TiVNi8 (Pmmm)

This crystal was built from VNi4 (Immm) by making a 1 + 1 superlattice of V and W (010) planes, then replacing W by Ti.

VASP relaxed the cell in r2SCAN, with PBE PAW potentials (Ti_sv, V_sv, Ni), a 500 eV cutoff, Gaussian smearing of 0.1 eV. A copy was also relaxed with PBEsol (VASP) and the machine-learned potential SevenNet-l3i5.

Computing times, on virtual CPUs of a shared Intel Xeon server
Method | k-points | One run
r2SCAN (VASP) | 12×9×3 | not given
r2SCAN (GPAW) | 12×9×3 | 8.8 min on 8 CPUs
PBEsol (VASP) | 12×9×3 | not given
SevenNet-l3i5 | n/a | under 1 s on 1 CPU
One run is the wall time to compute the 10-atom cell from scratch, at fixed geometry with those k-points, plus any analysis of its bands, orbitals and charges, which differs between methods.

The properties listed below are for a state with no moment on Ni. The density of states is a broadened average over interpolated bands, and can be 20% or more from the value at the Fermi level itself.

Method | Formation energy (eV/atom) | Volume per atom (Å³) | Bulk modulus (GPa) | Density of states at E_F (states/eV per atom)
r2SCAN | −0.123 | 11.12 | n/a | 1.32
PBEsol | −0.177 | 10.97 | n/a | 1.38
SevenNet-l3i5 | −0.215 | 11.45 | 190 | n/a

It has no band gap in r2SCAN, and the states at the Fermi level are mainly Ni d.

At 0 K, SevenNet-l3i5 finds no imaginary vibration in a supercell of 80 atoms.

{"space_group": "Pmmm (No. 47)", "abc_angstrom": [2.517, 3.528, 12.52], "angles": [90, 90, 90], "sites": [["Ti", "1a", 0, 0, 0], ["V", "1h", 0.5, 0.5, 0.5], ["Ni", "2q", 0, 0, 0.2051], ["Ni", "2t", 0.5, 0.5, 0.3023], ["Ni", "2q", 0, 0, 0.4005], ["Ni", "2t", 0.5, 0.5, 0.1076]]}